Relaxed structures: Ti4Cu3Al

One point defect at a time was put into Ti4Cu3Al: Ti vacancy (site 3 of 4); Ti vacancy (site 4 of 4); Cu vacancy (site 3 of 3). The perfect cell has 32 atoms. Its lattice was held, and the atoms relaxed.

Ti4Cu3Al (P4mm), relaxed in r2SCAN+D3(BJ)-ATM:
{"group": "P4mm", "cell": {"a": 2.983, "c": 13.058}, "sites": [["Al", "1b", 0.5, 0.5, 0.545], ["Cu", "1a", 0, 0, 0.4378], ["Cu", "1a", 0, 0, 0.9533], ["Cu", "1b", 0.5, 0.5, 0.0531], ["Ti", "1a", 0, 0, 0.1695], ["Ti", "1a", 0, 0, 0.696], ["Ti", "1b", 0.5, 0.5, 0.3074], ["Ti", "1b", 0.5, 0.5, 0.8379]]}

A neutral Ti vacancy (site 3 of 4) in Ti4Cu3Al (P4mm), 32-atom cell, relaxed in r2SCAN:
{"group": "I4mm", "cell": {"a": 5.99, "c": 26.22}, "sites": [["Al", "8c", 0.2474, 0.2474, 0.2248], ["Cu", "2a", 0, 0, 0.023], ["Cu", "2a", 0, 0, 0.2821], ["Cu", "2a", 0, 0, 0.5268], ["Cu", "2a", 0, 0, 0.7789], ["Cu", "4b", 0, 0.5, 0.0251], ["Cu", "4b", 0, 0.5, 0.2778], ["Cu", "8c", 0.2473, 0.2473, 0.4744], ["Ti", "2a", 0, 0, 0.4144], ["Ti", "2a", 0, 0, 0.6513], ["Ti", "2a", 0, 0, 0.9156], ["Ti", "4b", 0, 0.5, 0.153], ["Ti", "4b", 0, 0.5, 0.4157], ["Ti", "8c", 0.2459, 0.2459, 0.0835], ["Ti", "8c", 0.2485, 0.2485, 0.8457]]}

A neutral Ti vacancy (site 3 of 4) in Ti4Cu3Al (P4mm), 32-atom cell, relaxed in PBEsol:
{"group": "I4mm", "cell": {"a": 5.952, "c": 26.062}, "sites": [["Al", "8c", 0.246, 0.246, 0.2239], ["Cu", "2a", 0, 0, 0.023], ["Cu", "2a", 0, 0, 0.2827], ["Cu", "2a", 0, 0, 0.5274], ["Cu", "2a", 0, 0, 0.7788], ["Cu", "4b", 0, 0.5, 0.0254], ["Cu", "4b", 0, 0.5, 0.278], ["Cu", "8c", 0.2467, 0.2467, 0.4744], ["Ti", "2a", 0, 0, 0.4143], ["Ti", "2a", 0, 0, 0.651], ["Ti", "2a", 0, 0, 0.9159], ["Ti", "4b", 0, 0.5, 0.1526], ["Ti", "4b", 0, 0.5, 0.4157], ["Ti", "8c", 0.2456, 0.2456, 0.0838], ["Ti", "8c", 0.248, 0.248, 0.8459]]}

A neutral Ti vacancy (site 3 of 4) in Ti4Cu3Al (P4mm), 32-atom cell, relaxed in r2SCAN+D3(BJ)-ATM:
{"group": "I4mm", "cell": {"a": 5.965, "c": 26.116}, "sites": [["Al", "8c", 0.2466, 0.2466, 0.2245], ["Cu", "2a", 0, 0, 0.0229], ["Cu", "2a", 0, 0, 0.2822], ["Cu", "2a", 0, 0, 0.527], ["Cu", "2a", 0, 0, 0.7785], ["Cu", "4b", 0, 0.5, 0.0251], ["Cu", "4b", 0, 0.5, 0.2778], ["Cu", "8c", 0.2471, 0.2471, 0.4745], ["Ti", "2a", 0, 0, 0.4143], ["Ti", "2a", 0, 0, 0.6514], ["Ti", "2a", 0, 0, 0.9156], ["Ti", "4b", 0, 0.5, 0.153], ["Ti", "4b", 0, 0.5, 0.4157], ["Ti", "8c", 0.2456, 0.2456, 0.0837], ["Ti", "8c", 0.2483, 0.2483, 0.8456]]}

A neutral Ti vacancy (site 4 of 4) in Ti4Cu3Al (P4mm), 32-atom cell, relaxed in r2SCAN:
{"group": "I4mm", "cell": {"a": 5.99, "c": 26.22}, "sites": [["Al", "2a", 0, 0, 0.4761], ["Al", "2a", 0, 0, 0.9757], ["Al", "4b", 0, 0.5, 0.4753], ["Cu", "2a", 0, 0, 0.2291], ["Cu", "2a", 0, 0, 0.7186], ["Cu", "4b", 0, 0.5, 0.2259], ["Cu", "8c", 0.2242, 0.2242, 0.777], ["Cu", "8c", 0.2498, 0.2498, 0.0301], ["Ti", "2a", 0, 0, 0.0951], ["Ti", "2a", 0, 0, 0.3293], ["Ti", "2a", 0, 0, 0.5969], ["Ti", "4b", 0, 0.5, 0.0963], ["Ti", "4b", 0, 0.5, 0.3303], ["Ti", "8c", 0.2468, 0.2468, 0.4], ["Ti", "8c", 0.2475, 0.2475, 0.166]]}

A neutral Ti vacancy (site 4 of 4) in Ti4Cu3Al (P4mm), 32-atom cell, relaxed in PBEsol:
{"group": "I4mm", "cell": {"a": 5.952, "c": 26.062}, "sites": [["Al", "2a", 0, 0, 0.4753], ["Al", "2a", 0, 0, 0.9754], ["Al", "4b", 0, 0.5, 0.4748], ["Cu", "2a", 0, 0, 0.2181], ["Cu", "2a", 0, 0, 0.7292], ["Cu", "4b", 0, 0.5, 0.2258], ["Cu", "8c", 0.2239, 0.2239, 0.2774], ["Cu", "8c", 0.2496, 0.2496, 0.0307], ["Ti", "2a", 0, 0, 0.0974], ["Ti", "2a", 0, 0, 0.5952], ["Ti", "2a", 0, 0, 0.8294], ["Ti", "4b", 0, 0.5, 0.0965], ["Ti", "4b", 0, 0.5, 0.3304], ["Ti", "8c", 0.2469, 0.2469, 0.6661], ["Ti", "8c", 0.2472, 0.2472, 0.8994]]}

A neutral Ti vacancy (site 4 of 4) in Ti4Cu3Al (P4mm), 32-atom cell, relaxed in r2SCAN+D3(BJ)-ATM:
{"group": "I4mm", "cell": {"a": 5.965, "c": 26.116}, "sites": [["Al", "2a", 0, 0, 0.4756], ["Al", "2a", 0, 0, 0.9758], ["Al", "4b", 0, 0.5, 0.4751], ["Cu", "2a", 0, 0, 0.2185], ["Cu", "2a", 0, 0, 0.7293], ["Cu", "4b", 0, 0.5, 0.2259], ["Cu", "8c", 0.2238, 0.2238, 0.2772], ["Cu", "8c", 0.2499, 0.2499, 0.03], ["Ti", "2a", 0, 0, 0.0969], ["Ti", "2a", 0, 0, 0.595], ["Ti", "2a", 0, 0, 0.8294], ["Ti", "4b", 0, 0.5, 0.0963], ["Ti", "4b", 0, 0.5, 0.3304], ["Ti", "8c", 0.2473, 0.2473, 0.6661], ["Ti", "8c", 0.2475, 0.2475, 0.8999]]}

A neutral Cu vacancy (site 3 of 3) in Ti4Cu3Al (P4mm), 32-atom cell, relaxed in r2SCAN:
{"group": "I4mm", "cell": {"a": 5.99, "c": 26.22}, "sites": [["Al", "8c", 0.2456, 0.2456, 0.7272], ["Cu", "2a", 0, 0, 0.2787], ["Cu", "2a", 0, 0, 0.5227], ["Cu", "2a", 0, 0, 0.7842], ["Cu", "4b", 0, 0.5, 0.0229], ["Cu", "4b", 0, 0.5, 0.2812], ["Cu", "8c", 0.234, 0.234, 0.9755], ["Ti", "2a", 0, 0, 0.1527], ["Ti", "2a", 0, 0, 0.4191], ["Ti", "2a", 0, 0, 0.6483], ["Ti", "2a", 0, 0, 0.9135], ["Ti", "4b", 0, 0.5, 0.1501], ["Ti", "4b", 0, 0.5, 0.4173], ["Ti", "8c", 0.2421, 0.2421, 0.0788], ["Ti", "8c", 0.2462, 0.2462, 0.347]]}

A neutral Cu vacancy (site 3 of 3) in Ti4Cu3Al (P4mm), 32-atom cell, relaxed in PBEsol:
{"group": "I4mm", "cell": {"a": 5.952, "c": 26.062}, "sites": [["Al", "8c", 0.2449, 0.2449, 0.7268], ["Cu", "2a", 0, 0, 0.2787], ["Cu", "2a", 0, 0, 0.5227], ["Cu", "2a", 0, 0, 0.7854], ["Cu", "4b", 0, 0.5, 0.023], ["Cu", "4b", 0, 0.5, 0.2818], ["Cu", "8c", 0.2314, 0.2314, 0.9755], ["Ti", "2a", 0, 0, 0.1528], ["Ti", "2a", 0, 0, 0.4197], ["Ti", "2a", 0, 0, 0.6477], ["Ti", "2a", 0, 0, 0.9125], ["Ti", "4b", 0, 0.5, 0.1498], ["Ti", "4b", 0, 0.5, 0.4172], ["Ti", "8c", 0.2412, 0.2412, 0.0788], ["Ti", "8c", 0.2451, 0.2451, 0.3472]]}

A neutral Cu vacancy (site 3 of 3) in Ti4Cu3Al (P4mm), 32-atom cell, relaxed in r2SCAN+D3(BJ)-ATM:
{"group": "I4mm", "cell": {"a": 5.965, "c": 26.116}, "sites": [["Al", "8c", 0.2455, 0.2455, 0.7271], ["Cu", "2a", 0, 0, 0.2786], ["Cu", "2a", 0, 0, 0.5226], ["Cu", "2a", 0, 0, 0.7843], ["Cu", "4b", 0, 0.5, 0.0229], ["Cu", "4b", 0, 0.5, 0.2812], ["Cu", "8c", 0.2332, 0.2332, 0.9756], ["Ti", "2a", 0, 0, 0.1528], ["Ti", "2a", 0, 0, 0.4193], ["Ti", "2a", 0, 0, 0.6483], ["Ti", "2a", 0, 0, 0.9133], ["Ti", "4b", 0, 0.5, 0.1502], ["Ti", "4b", 0, 0.5, 0.4173], ["Ti", "8c", 0.2419, 0.2419, 0.0788], ["Ti", "8c", 0.246, 0.246, 0.347]]}
